Relaxed structures: GaAlSe3

A uniaxial stress strained GaAlSe3 along [001]. Positive strain is tensile. Indices refer to the conventional cell of the ordered crystal (Cmc21). The atoms and the rest of the lattice relaxed, so that the only stress is the imposed one.

GaAlSe3 (Cmc21), -1% uniaxial strain along [001], relaxed in r2SCAN+D3(BJ) (VASP):
{"group": "Cmc2_1", "cell": {"a": 3.799, "b": 19.708, "c": 6.162}, "sites": [["Al", "4a", 0, 0.3792, 0.9365], ["Ga", "4a", 0, 0.1662, 0.0043], ["Se", "4a", 0, 0.0648, 0.285], ["Se", "4a", 0, 0.274, 0.7398], ["Se", "4a", 0, 0.393, 0.3146]]}

GaAlSe3 (Cmc21), -1% uniaxial strain along [001], relaxed in rev-vdW-DF2 (VASP):
{"group": "Cmc2_1", "cell": {"a": 3.837, "b": 19.7, "c": 6.216}, "sites": [["Al", "4a", 0, 0.3795, 0.9376], ["Ga", "4a", 0, 0.1656, 0.0029], ["Se", "4a", 0, 0.0634, 0.2849], ["Se", "4a", 0, 0.2734, 0.7384], ["Se", "4a", 0, 0.3957, 0.3164]]}

GaAlSe3 (Cmc21), -1% uniaxial strain along [001], relaxed in BEEF-vdW (VASP):
{"group": "Cmc2_1", "cell": {"a": 3.821, "b": 21.286, "c": 6.356}, "sites": [["Al", "4a", 0, 0.3748, 0.9338], ["Ga", "4a", 0, 0.1625, 0.0173], ["Se", "4a", 0, 0.0692, 0.2905], ["Se", "4a", 0, 0.2778, 0.7313], ["Se", "4a", 0, 0.3884, 0.3071]]}

GaAlSe3 (Cmc21), +1% uniaxial strain along [001], relaxed in r2SCAN+D3(BJ) (VASP):
{"group": "Cmc2_1", "cell": {"a": 3.778, "b": 19.706, "c": 6.286}, "sites": [["Al", "4a", 0, 0.3787, 0.9378], ["Ga", "4a", 0, 0.1657, 0.006], ["Se", "4a", 0, 0.065, 0.2859], ["Se", "4a", 0, 0.2743, 0.7385], ["Se", "4a", 0, 0.3923, 0.312]]}

GaAlSe3 (Cmc21), +1% uniaxial strain along [001], relaxed in rev-vdW-DF2 (VASP):
{"group": "Cmc2_1", "cell": {"a": 3.815, "b": 19.67, "c": 6.341}, "sites": [["Al", "4a", 0, 0.379, 0.9387], ["Ga", "4a", 0, 0.1649, 0.005], ["Se", "4a", 0, 0.0635, 0.2859], ["Se", "4a", 0, 0.2736, 0.7373], ["Se", "4a", 0, 0.3951, 0.3133]]}

GaAlSe3 (Cmc21), +1% uniaxial strain along [001], relaxed in BEEF-vdW (VASP) (doubtful: it relaxed to a cell whose proportions differ from the given one's by over 8%):
{"group": "Cmc2_1", "cell": {"a": 3.79, "b": 21.723, "c": 6.484}, "sites": [["Al", "4a", 0, 0.3768, 0.9331], ["Ga", "4a", 0, 0.155, 0.0273], ["Se", "4a", 0, 0.0661, 0.2945], ["Se", "4a", 0, 0.2837, 0.7241], ["Se", "4a", 0, 0.389, 0.3012]]}

GaAlSe3 (Cmc21), +2% uniaxial strain along [001], relaxed in r2SCAN+D3(BJ) (VASP):
{"group": "Cmc2_1", "cell": {"a": 3.767, "b": 19.718, "c": 6.349}, "sites": [["Al", "4a", 0, 0.3785, 0.9383], ["Ga", "4a", 0, 0.1654, 0.0073], ["Se", "4a", 0, 0.065, 0.2866], ["Se", "4a", 0, 0.2746, 0.7374], ["Se", "4a", 0, 0.3918, 0.3106]]}

GaAlSe3 (Cmc21), +2% uniaxial strain along [001], relaxed in rev-vdW-DF2 (VASP):
{"group": "Cmc2_1", "cell": {"a": 3.805, "b": 19.667, "c": 6.404}, "sites": [["Al", "4a", 0, 0.3786, 0.939], ["Ga", "4a", 0, 0.1644, 0.0065], ["Se", "4a", 0, 0.0634, 0.2868], ["Se", "4a", 0, 0.2738, 0.7362], ["Se", "4a", 0, 0.3947, 0.3118]]}

GaAlSe3 (Cmc21), +2% uniaxial strain along [001], relaxed in BEEF-vdW (VASP) (doubtful: it relaxed to a cell whose proportions differ from the given one's by over 8%):
{"group": "Cmc2_1", "cell": {"a": 3.785, "b": 21.729, "c": 6.548}, "sites": [["Al", "4a", 0, 0.3768, 0.9337], ["Ga", "4a", 0, 0.1543, 0.0284], ["Se", "4a", 0, 0.0659, 0.2953], ["Se", "4a", 0, 0.2844, 0.7229], ["Se", "4a", 0, 0.3885, 0.2999]]}

GaAlSe3 (Cmc21), +2% uniaxial strain along [001], other dimensions held, relaxed in r2SCAN+D3(BJ) (VASP):
{"group": "Cmc2_1", "cell": {"a": 3.788, "b": 19.712, "c": 6.349}, "sites": [["Al", "4a", 0, 0.3783, 0.9385], ["Ga", "4a", 0, 0.1656, 0.0063], ["Se", "4a", 0, 0.0656, 0.2868], ["Se", "4a", 0, 0.2744, 0.7376], ["Se", "4a", 0, 0.3917, 0.311]]}

GaAlSe3 (Cmc21), +2% uniaxial strain along [001], other dimensions held, relaxed in rev-vdW-DF2 (VASP):
{"group": "Cmc2_1", "cell": {"a": 3.826, "b": 19.677, "c": 6.404}, "sites": [["Al", "4a", 0, 0.3786, 0.9392], ["Ga", "4a", 0, 0.1648, 0.0054], ["Se", "4a", 0, 0.064, 0.2867], ["Se", "4a", 0, 0.2737, 0.7366], ["Se", "4a", 0, 0.3945, 0.3122]]}

GaAlSe3 (Cmc21), +2% uniaxial strain along [001], other dimensions held, relaxed in BEEF-vdW (VASP) (doubtful: it relaxed to a cell whose proportions differ from the given one's by over 8%):
{"group": "Cmc2_1", "cell": {"a": 3.8, "b": 21.601, "c": 6.548}, "sites": [["Al", "4a", 0, 0.3772, 0.9337], ["Ga", "4a", 0, 0.1542, 0.0282], ["Se", "4a", 0, 0.0655, 0.2956], ["Se", "4a", 0, 0.2843, 0.7227], ["Se", "4a", 0, 0.3888, 0.3]]}
